Sr3WS6 (C2/m)

This crystal was modelled from Sr3WO6 (C2/m) by replacing O by S.

r2SCAN: meta-GGA DFT (VASP), gave the structure
G0W0@HSE06: many-body GW (VASP), at the r2SCAN geometry
PBEsol: plane-wave DFT (VASP), relaxed for itself

Computing times, on virtual CPUs of a shared Intel Xeon server
Method | k-points | One run
r2SCAN (VASP) | 5×5×5 | 3.3 min on 4 CPUs
PBEsol (VASP) | 5×5×5 | 2.7 min on 2 CPUs
LMBJ (VASP) | 5×5×5 | 17 min on 2 CPUs
CAM-B3LYP (VASP) | 3×3×3 | 4.5 min on 16 CPUs
HSE06 (VASP) | 3×3×3 | 7.3 min on 16 CPUs
G0W0@HSE06 (VASP) | 3×3×2 | 53 min on 16 CPUs
evGW@r2SCAN (VASP) | 3×3×2 | 89 min on 16 CPUs
One run is the wall time to compute the 10-atom cell from scratch, at fixed geometry with those k-points, plus any analysis of its bands, orbitals and charges, which differs between methods. Semilocal runs correct the energies, forces and stresses of HSE06 (VASP) for a coarse k-mesh, and a single run's time leaves them out.

A machine-learned potential finds that this structure, once disturbed, distorts and gains at least 42 meV per atom. The G0W0@HSE06 k-mesh misses a band edge, which was reached by a step of 0.09 eV along the r2SCAN bands. Spin-orbit coupling is left out of the properties listed below, though the crystal holds W. The formation energy's elemental references include the S8 molecule. Optical values are for the mean permittivity over polarisations, from direct transitions, broadened by 0.1 eV or more, and lack excitons, local fields and phonons. They have a k-mesh of their own (8×8×8), which can leave them a few per cent off. For G0W0@HSE06 they come from the transitions of r2SCAN, all moved by the difference between the direct gaps, which can jump by a few tenths of an eV where that gap changes its k-point or its bands. The onset of absorption is not the band gap. In tests on known crystals, it was typically 23% too low in PBEsol and 8% too low in r2SCAN.

Property | r2SCAN | G0W0@HSE06 | PBEsol
Band gap (eV) | 0.62 | 1.26 | 0.27
Formation energy (eV/atom) | −1.518 | n/a | −1.321
Volume per atom (Å³) | 25.72 | n/a | 24.79
Onset of strong absorption (10 per μm), in eV | 1.03 | 1.60 | 0.75
Reflectance at 589 nm (%) | 31.6 | 43.8 | 28.7

In r2SCAN the valence edge is mainly S p; the conduction edge is mainly W d. evGW@r2SCAN tends to overestimate gaps. The self-consistent evGW@r2SCAN in the program VASP gives a band gap of 1.50 eV. CAM-B3LYP typically makes a semiconductor's gap 2.5 eV too wide. The hybrid CAM-B3LYP in the program VASP disagrees on the band gap, giving 3.55 eV.

Monoclinic, C2/m (No. 12), with a = 11.933 Å, b = 7.062 Å, c = 7.231 Å, β = 122.4°
S 4i (0.2832, 0, 0.170), 8j (0.0680, 0.263, 0.346)
Sr 2a (0, 0, 0), 4i (0.2415, 0, 0.718)
W 2d (0, 1/2, 1/2)